Ho2Fe4Co13 (R3m)

The starting structure is that of Nd2Fe4Co13 (R3m), with Nd replaced by Ho.

VASP relaxed the atoms and the lattice in PBE, with PBE PAW potentials (Fe_pv, Co, Ho_3), a 520 eV cutoff, Gaussian smearing of 0.1 eV and 4×4×4 k-points along the computed cell's own vectors. The spins are collinear and spin–orbit coupling is left out, so no moment has an orbital part. An atom's moment is the part within a sphere round it, so the atoms' moments needn't add up to the cell's. In a test, such moments on V to Ni lay typically 0.2 to 0.4 μB from measured ordered moments.

Computing times, on virtual CPUs of a shared Intel Xeon server
Method | k-points | Work | Runs | Total CPU time
PBE (VASP) | 4×4×4 | 1 cell of 19 atoms, relaxed | 2 | 47 min
A total includes any relaxation, mostly from another method's geometry, and further runs for band edges, spin states, other properties or references, whose cells and meshes can differ.

The 4f electrons of Ho are frozen in the core, as in Ho³⁺, so no computed moment includes theirs. By Hund's rules the free ion has 10 μB, from spin and orbit together, and a crystal's field can lower that. The PBE formation energy is against the pure elements, each relaxed by the same method, and has no fitted corrections. In a test on known compounds, such values lay typically 0.05 eV per atom from measured enthalpies, and over 0.18 in one case of ten. It doesn't show whether the crystal is stable against other compounds.

Property | Method and value
Net spin moment of the 19-atom cell, without the 4f electrons of Ho | PBE gives 28.47 μB
Formation energy | PBE gives −0.109 eV/atom
Volume | PBE gives 12.77 Å³ per atom

In PBE the state given has antiparallel spins that don't cancel, and no gap or one of under 0.1 eV. Its spins started with sizes of 3 μB on Fe and 2.5 μB on Co. The crystal was relaxed from a start with parallel spins. No other order was tried, so the true one is left open. The relaxation kept the symmetry of the atoms and their starting spins. Any distortions of under 0.02 Å were then averaged out.

The crystal is trigonal, R3m (No. 160, hexagonal axes), with a = 8.305 Å, c = 12.184 Å. These and the sites are of the conventional cell, and the computed one has 19 atoms.

Element | Site | Position | Spin moment in PBE, without the 4f electrons of Ho (μB)
Fe | 9b | 0.3286, 0.1643, 0.1668 | 2.40
Fe | 3a | 0, 0, 0.9063 | 2.67
Co | 18c | 0.0002, 0.2902, 0.0000 | 1.53
Co | 9b | 0.0002, 0.5001, 0.1541 | 1.54
Co | 9b | 0.1688, 0.3377, 0.1781 | 1.51
Co | 3a | 0, 0, 0.0969 | 1.57
Ho | 3a | 0, 0, 0.3425 | −0.41
Ho | 3a | 0, 0, 0.6571 | −0.42